MnCo2Al2Ga2 (F222)

This crystal was derived from MnCo2Ga4 (P4/mmm) by making a 1 + 1 superlattice of Ga and Al (001) planes (on the ordered crystal's own axes), then rearranging the Al and Ga atoms into a pattern of space group F222.

How was it computed?
We optimised the atoms and lattice with plane-wave PBEsol in VASP, keeping the symmetry. For comparison we relaxed it with the machine-learned potential PET-OMat-S.

Computing times, on virtual CPUs of a shared AMD EPYC server
Method | k-points | One run
PBEsol (VASP) | 6×6×6 | not given
TASK (VASP) | 6×6×6 | not given
r2SCAN (GPAW) | 6×6×6 | 2 h on 8 CPUs
PET-OMat-S | n/a | under 1 s on 1 CPU
PBEsol+DMFT (w2dynamics) | 6×6×6 | not given
One run is the wall time to compute the 14-atom cell from scratch, at fixed geometry with those k-points, plus any analysis of its bands, orbitals and charges, which differs between methods. DMFT's k-points and times are for primitive cells, which can have fewer atoms, and one run covers its bands and all the iterations of its loop.

The formation energy's elemental references include antiferromagnetic fcc Mn. The density of states is a broadened average over interpolated bands, and can be 20% or more from the value at the Fermi level itself. Bulk MnCo2Al2Ga2 (F222 order) was computed with parallel spins. At its relaxed geometry under PBEsol, one antiparallel start ends about 40 meV per magnetic atom higher, and no other order was tried. The k-mesh alone can make changes of about 3% in the density of states, so its trend here is hardly resolved.

Where are the atoms?
data_MnCo2Al2Ga2
_symmetry_space_group_name_H-M 'F222'
_symmetry_Int_Tables_number 22
_cell_length_a 7.957
_cell_length_b 7.966
_cell_length_c 11.41
_cell_angle_alpha 90
_cell_angle_beta 90
_cell_angle_gamma 90
loop_
_atom_site_label
_atom_site_fract_x
_atom_site_fract_y
_atom_site_fract_z
Mn1 0.25 0.0078 0.75
Co1 0.2484 0 0
Co2 0.002 0.25 0.75
Al1 0 0 0.3827
Ga1 0 0 0.1195
Al2 0.25 0.25 0.1219
Ga2 0.25 0.25 0.6137

What is known of its stability?
At 0 K, PET-OMat-S finds a vibration that is very soft or unstable.

What does the calculation predict?
Property | PBEsol | PET-OMat-S
Formation energy (eV/atom) | −0.354 | −0.339
Spin moment per atom (μB) | 0.22 | n/a
Volume per atom (Å³) | 12.91 | 13.42
Density of states within 0.4 eV of E_F (states/eV per atom) | 0.64 | n/a

It has no band gap in PBEsol, and the states at the Fermi level are mainly Mn d and Co d. TASK in the program VASP disagrees on the spin moment per atom, giving 0.47 μB. Dynamical mean-field theory (PBEsol+DMFT in w2dynamics; U = 7.3 eV and J = 0.88 eV on Co d; U = 6 eV and J = 0.76 eV on Mn d) describes the paramagnet at 600 K. Such results depend on U and J. The paramagnet is a metal whose quasiparticles are damped, so its mass enhancement is rough. It has a mass enhancement of 2.8 and unscreened d moments of up to 1.6 μB.